Relaxed structures: Rh4Zn3Sb

In Rh4Zn3Sb, one Sb atom in 4 was replaced by Si, Cd or Pb. All runs used one cell of 32 atoms, in which the atoms and the lattice relaxed.

Rh4Zn3Sb (I4/mmm), relaxed in r2SCAN+rVV10:
{"group": "I4/mmm", "cell": {"a": 4.308, "c": 12.037}, "sites": [["Rh", "8g", 0, 0.5, 0.1259], ["Sb", "2b", 0, 0, 0.5], ["Zn", "2a", 0, 0, 0], ["Zn", "4e", 0, 0, 0.2442]]}

Si substituting for Sb in Rh4Zn3Sb (I4/mmm), 1 in 4, relaxed in r2SCAN:
{"group": "I4/mmm", "cell": {"a": 6.066, "c": 24.068}, "sites": [["Rh", "16m", 0.2418, 0.2418, 0.0605], ["Rh", "16m", 0.2493, 0.2493, 0.3136], ["Sb", "2b", 0, 0, 0.5], ["Sb", "4d", 0, 0.5, 0.25], ["Si", "2a", 0, 0, 0], ["Zn", "4c", 0, 0.5, 0], ["Zn", "4e", 0, 0, 0.1267], ["Zn", "4e", 0, 0, 0.2497], ["Zn", "4e", 0, 0, 0.3749], ["Zn", "8g", 0, 0.5, 0.1206]]}

Si substituting for Sb in Rh4Zn3Sb (I4/mmm), 1 in 4, relaxed in PBEsol:
{"group": "I4/mmm", "cell": {"a": 6.043, "c": 23.963}, "sites": [["Rh", "16m", 0.2418, 0.2418, 0.0606], ["Rh", "16m", 0.2492, 0.2492, 0.3137], ["Sb", "2b", 0, 0, 0.5], ["Sb", "4d", 0, 0.5, 0.25], ["Si", "2a", 0, 0, 0], ["Zn", "4c", 0, 0.5, 0], ["Zn", "4e", 0, 0, 0.1268], ["Zn", "4e", 0, 0, 0.2496], ["Zn", "4e", 0, 0, 0.3751], ["Zn", "8g", 0, 0.5, 0.1208]]}

Si substituting for Sb in Rh4Zn3Sb (I4/mmm), 1 in 4, relaxed in r2SCAN+rVV10:
{"group": "I4/mmm", "cell": {"a": 6.045, "c": 23.977}, "sites": [["Rh", "16m", 0.242, 0.242, 0.0607], ["Rh", "16m", 0.2493, 0.2493, 0.3137], ["Sb", "2b", 0, 0, 0.5], ["Sb", "4d", 0, 0.5, 0.25], ["Si", "2a", 0, 0, 0], ["Zn", "4c", 0, 0.5, 0], ["Zn", "4e", 0, 0, 0.1267], ["Zn", "4e", 0, 0, 0.2497], ["Zn", "4e", 0, 0, 0.375], ["Zn", "8g", 0, 0.5, 0.1208]]}

Cd substituting for Sb in Rh4Zn3Sb (I4/mmm), 1 in 4, relaxed in r2SCAN:
{"group": "I4/mmm", "cell": {"a": 6.108, "c": 24.173}, "sites": [["Cd", "2a", 0, 0, 0], ["Rh", "16m", 0.2446, 0.2446, 0.4354], ["Rh", "16m", 0.2486, 0.2486, 0.1873], ["Sb", "2b", 0, 0, 0.5], ["Sb", "4d", 0, 0.5, 0.25], ["Zn", "4c", 0, 0.5, 0], ["Zn", "4e", 0, 0, 0.1243], ["Zn", "4e", 0, 0, 0.2505], ["Zn", "4e", 0, 0, 0.3716], ["Zn", "8g", 0, 0.5, 0.1218]]}

Cd substituting for Sb in Rh4Zn3Sb (I4/mmm), 1 in 4, relaxed in PBEsol:
{"group": "I4/mmm", "cell": {"a": 6.083, "c": 24.063}, "sites": [["Cd", "2a", 0, 0, 0], ["Rh", "16m", 0.2449, 0.2449, 0.4354], ["Rh", "16m", 0.2485, 0.2485, 0.1872], ["Sb", "2b", 0, 0, 0.5], ["Sb", "4d", 0, 0.5, 0.25], ["Zn", "4c", 0, 0.5, 0], ["Zn", "4e", 0, 0, 0.1242], ["Zn", "4e", 0, 0, 0.2505], ["Zn", "4e", 0, 0, 0.3717], ["Zn", "8g", 0, 0.5, 0.1219]]}

Cd substituting for Sb in Rh4Zn3Sb (I4/mmm), 1 in 4, relaxed in r2SCAN+rVV10:
{"group": "I4/mmm", "cell": {"a": 6.085, "c": 24.085}, "sites": [["Cd", "2a", 0, 0, 0], ["Rh", "16m", 0.2449, 0.2449, 0.4354], ["Rh", "16m", 0.2486, 0.2486, 0.1872], ["Sb", "2b", 0, 0, 0.5], ["Sb", "4d", 0, 0.5, 0.25], ["Zn", "4c", 0, 0.5, 0], ["Zn", "4e", 0, 0, 0.1243], ["Zn", "4e", 0, 0, 0.2505], ["Zn", "4e", 0, 0, 0.3717], ["Zn", "8g", 0, 0.5, 0.1219]]}

Pb substituting for Sb in Rh4Zn3Sb (I4/mmm), 1 in 4, relaxed in r2SCAN:
{"group": "I4/mmm", "cell": {"a": 6.127, "c": 24.22}, "sites": [["Pb", "2a", 0, 0, 0], ["Rh", "16m", 0.2451, 0.2451, 0.4356], ["Rh", "16m", 0.2493, 0.2493, 0.1875], ["Sb", "2b", 0, 0, 0.5], ["Sb", "4d", 0, 0.5, 0.25], ["Zn", "4c", 0, 0.5, 0], ["Zn", "4e", 0, 0, 0.1273], ["Zn", "4e", 0, 0, 0.2502], ["Zn", "4e", 0, 0, 0.371], ["Zn", "8g", 0, 0.5, 0.1223]]}

Pb substituting for Sb in Rh4Zn3Sb (I4/mmm), 1 in 4, relaxed in PBEsol:
{"group": "I4/mmm", "cell": {"a": 6.102, "c": 24.113}, "sites": [["Pb", "2a", 0, 0, 0], ["Rh", "16m", 0.2452, 0.2452, 0.4355], ["Rh", "16m", 0.2492, 0.2492, 0.1874], ["Sb", "2b", 0, 0, 0.5], ["Sb", "4d", 0, 0.5, 0.25], ["Zn", "4c", 0, 0.5, 0], ["Zn", "4e", 0, 0, 0.1271], ["Zn", "4e", 0, 0, 0.2503], ["Zn", "4e", 0, 0, 0.3711], ["Zn", "8g", 0, 0.5, 0.1225]]}

Pb substituting for Sb in Rh4Zn3Sb (I4/mmm), 1 in 4, relaxed in r2SCAN+rVV10:
{"group": "I4/mmm", "cell": {"a": 6.104, "c": 24.131}, "sites": [["Pb", "2a", 0, 0, 0], ["Rh", "16m", 0.2453, 0.2453, 0.4356], ["Rh", "16m", 0.2493, 0.2493, 0.1874], ["Sb", "2b", 0, 0, 0.5], ["Sb", "4d", 0, 0.5, 0.25], ["Zn", "4c", 0, 0.5, 0], ["Zn", "4e", 0, 0, 0.1272], ["Zn", "4e", 0, 0, 0.2503], ["Zn", "4e", 0, 0, 0.3711], ["Zn", "8g", 0, 0.5, 0.1224]]}
